Relaxed structures: Si2Ge3

Hydrostatic pressure was applied to Si2Ge3. The atoms and the lattice relaxed at each pressure.

Si2Ge3 (R3m), relaxed in HSE06 (VASP):
{"group": "R3m", "cell": {"a": 3.941, "c": 48.206}, "sites": [["Ge", "3a", 0, 0, 0.1488], ["Ge", "3a", 0, 0, 0.1998], ["Ge", "3a", 0, 0, 0.3498], ["Ge", "3a", 0, 0, 0.5506], ["Ge", "3a", 0, 0, 0.6016], ["Ge", "3a", 0, 0, 0.7493], ["Si", "3a", 0, 0, 0.3996], ["Si", "3a", 0, 0, 0.7992], ["Si", "3a", 0, 0, 0.9513], ["Si", "3a", 0, 0, 0]]}

Si2Ge3 (R3m), at 1.5 GPa, relaxed in HSE06 (VASP):
{"group": "R3m", "cell": {"a": 3.918, "c": 47.924}, "sites": [["Ge", "3a", 0, 0, 0.1488], ["Ge", "3a", 0, 0, 0.1998], ["Ge", "3a", 0, 0, 0.3498], ["Ge", "3a", 0, 0, 0.5506], ["Ge", "3a", 0, 0, 0.6016], ["Ge", "3a", 0, 0, 0.7493], ["Si", "3a", 0, 0, 0.3996], ["Si", "3a", 0, 0, 0.7992], ["Si", "3a", 0, 0, 0.9513], ["Si", "3a", 0, 0, 0]]}

Si2Ge3 (R3m), at 1.5 GPa, relaxed in PBEsol (VASP):
{"group": "R3m", "cell": {"a": 3.913, "c": 47.877}, "sites": [["Ge", "3a", 0, 0, 0.2507], ["Ge", "3a", 0, 0, 0.3984], ["Ge", "3a", 0, 0, 0.4493], ["Ge", "3a", 0, 0, 0.6502], ["Ge", "3a", 0, 0, 0.8002], ["Ge", "3a", 0, 0, 0.8512], ["Si", "3a", 0, 0, 0], ["Si", "3a", 0, 0, 0.0487], ["Si", "3a", 0, 0, 0.2008], ["Si", "3a", 0, 0, 0.6004]]}

Si2Ge3 (R3m), at 1.5 GPa, relaxed in r2SCAN (VASP):
{"group": "R3m", "cell": {"a": 3.916, "c": 47.933}, "sites": [["Ge", "3a", 0, 0, 0.1489], ["Ge", "3a", 0, 0, 0.1998], ["Ge", "3a", 0, 0, 0.3498], ["Ge", "3a", 0, 0, 0.5506], ["Ge", "3a", 0, 0, 0.6016], ["Ge", "3a", 0, 0, 0.7493], ["Si", "3a", 0, 0, 0.3996], ["Si", "3a", 0, 0, 0.7992], ["Si", "3a", 0, 0, 0.9513], ["Si", "3a", 0, 0, 0]]}

Si2Ge3 (R3m), at 3 GPa, relaxed in HSE06 (VASP):
{"group": "R3m", "cell": {"a": 3.898, "c": 47.664}, "sites": [["Ge", "3a", 0, 0, 0.1488], ["Ge", "3a", 0, 0, 0.1998], ["Ge", "3a", 0, 0, 0.3498], ["Ge", "3a", 0, 0, 0.5506], ["Ge", "3a", 0, 0, 0.6016], ["Ge", "3a", 0, 0, 0.7493], ["Si", "3a", 0, 0, 0.3996], ["Si", "3a", 0, 0, 0.7992], ["Si", "3a", 0, 0, 0.9513], ["Si", "3a", 0, 0, 0]]}

Si2Ge3 (R3m), at 3 GPa, relaxed in PBEsol (VASP):
{"group": "R3m", "cell": {"a": 3.891, "c": 47.604}, "sites": [["Ge", "3a", 0, 0, 0.1488], ["Ge", "3a", 0, 0, 0.1998], ["Ge", "3a", 0, 0, 0.3498], ["Ge", "3a", 0, 0, 0.5507], ["Ge", "3a", 0, 0, 0.6016], ["Ge", "3a", 0, 0, 0.7493], ["Si", "3a", 0, 0, 0.3996], ["Si", "3a", 0, 0, 0.7992], ["Si", "3a", 0, 0, 0.9512], ["Si", "3a", 0, 0, 0]]}

Si2Ge3 (R3m), at 3 GPa, relaxed in r2SCAN (VASP):
{"group": "R3m", "cell": {"a": 3.895, "c": 47.672}, "sites": [["Ge", "3a", 0, 0, 0.1489], ["Ge", "3a", 0, 0, 0.1998], ["Ge", "3a", 0, 0, 0.3498], ["Ge", "3a", 0, 0, 0.5506], ["Ge", "3a", 0, 0, 0.6015], ["Ge", "3a", 0, 0, 0.7494], ["Si", "3a", 0, 0, 0.3996], ["Si", "3a", 0, 0, 0.7992], ["Si", "3a", 0, 0, 0.9512], ["Si", "3a", 0, 0, 0]]}

Si2Ge3 (R3m), at 4.5 GPa, relaxed in HSE06 (VASP):
{"group": "R3m", "cell": {"a": 3.878, "c": 47.421}, "sites": [["Ge", "3a", 0, 0, 0.2507], ["Ge", "3a", 0, 0, 0.3984], ["Ge", "3a", 0, 0, 0.4494], ["Ge", "3a", 0, 0, 0.6502], ["Ge", "3a", 0, 0, 0.8002], ["Ge", "3a", 0, 0, 0.8512], ["Si", "3a", 0, 0, 0], ["Si", "3a", 0, 0, 0.0488], ["Si", "3a", 0, 0, 0.2008], ["Si", "3a", 0, 0, 0.6004]]}

Si2Ge3 (R3m), at 4.5 GPa, relaxed in PBEsol (VASP):
{"group": "R3m", "cell": {"a": 3.87, "c": 47.352}, "sites": [["Ge", "3a", 0, 0, 0.1488], ["Ge", "3a", 0, 0, 0.1998], ["Ge", "3a", 0, 0, 0.3498], ["Ge", "3a", 0, 0, 0.5507], ["Ge", "3a", 0, 0, 0.6016], ["Ge", "3a", 0, 0, 0.7494], ["Si", "3a", 0, 0, 0], ["Si", "3a", 0, 0, 0.3996], ["Si", "3a", 0, 0, 0.7992], ["Si", "3a", 0, 0, 0.9512]]}

Si2Ge3 (R3m), at 4.5 GPa, relaxed in r2SCAN (VASP):
{"group": "R3m", "cell": {"a": 3.875, "c": 47.429}, "sites": [["Ge", "3a", 0, 0, 0.1489], ["Ge", "3a", 0, 0, 0.1998], ["Ge", "3a", 0, 0, 0.3498], ["Ge", "3a", 0, 0, 0.5507], ["Ge", "3a", 0, 0, 0.6015], ["Ge", "3a", 0, 0, 0.7494], ["Si", "3a", 0, 0, 0.3996], ["Si", "3a", 0, 0, 0.7992], ["Si", "3a", 0, 0, 0.9512], ["Si", "3a", 0, 0, 0]]}

Si2Ge3 (R3m), at 6 GPa, relaxed in HSE06 (VASP):
{"group": "R3m", "cell": {"a": 3.86, "c": 47.193}, "sites": [["Ge", "3a", 0, 0, 0.1488], ["Ge", "3a", 0, 0, 0.1998], ["Ge", "3a", 0, 0, 0.3498], ["Ge", "3a", 0, 0, 0.5506], ["Ge", "3a", 0, 0, 0.6016], ["Ge", "3a", 0, 0, 0.7493], ["Si", "3a", 0, 0, 0], ["Si", "3a", 0, 0, 0.3996], ["Si", "3a", 0, 0, 0.7992], ["Si", "3a", 0, 0, 0.9512]]}

Si2Ge3 (R3m), at 6 GPa, relaxed in PBEsol (VASP):
{"group": "R3m", "cell": {"a": 3.851, "c": 47.116}, "sites": [["Ge", "3a", 0, 0, 0.1489], ["Ge", "3a", 0, 0, 0.1997], ["Ge", "3a", 0, 0, 0.3498], ["Ge", "3a", 0, 0, 0.5507], ["Ge", "3a", 0, 0, 0.6015], ["Ge", "3a", 0, 0, 0.7494], ["Si", "3a", 0, 0, 0], ["Si", "3a", 0, 0, 0.3996], ["Si", "3a", 0, 0, 0.7992], ["Si", "3a", 0, 0, 0.9512]]}

Si2Ge3 (R3m), at 6 GPa, relaxed in r2SCAN (VASP):
{"group": "R3m", "cell": {"a": 3.857, "c": 47.202}, "sites": [["Ge", "3a", 0, 0, 0.2506], ["Ge", "3a", 0, 0, 0.3985], ["Ge", "3a", 0, 0, 0.4493], ["Ge", "3a", 0, 0, 0.6502], ["Ge", "3a", 0, 0, 0.8002], ["Ge", "3a", 0, 0, 0.8511], ["Si", "3a", 0, 0, 0], ["Si", "3a", 0, 0, 0.0488], ["Si", "3a", 0, 0, 0.2008], ["Si", "3a", 0, 0, 0.6004]]}
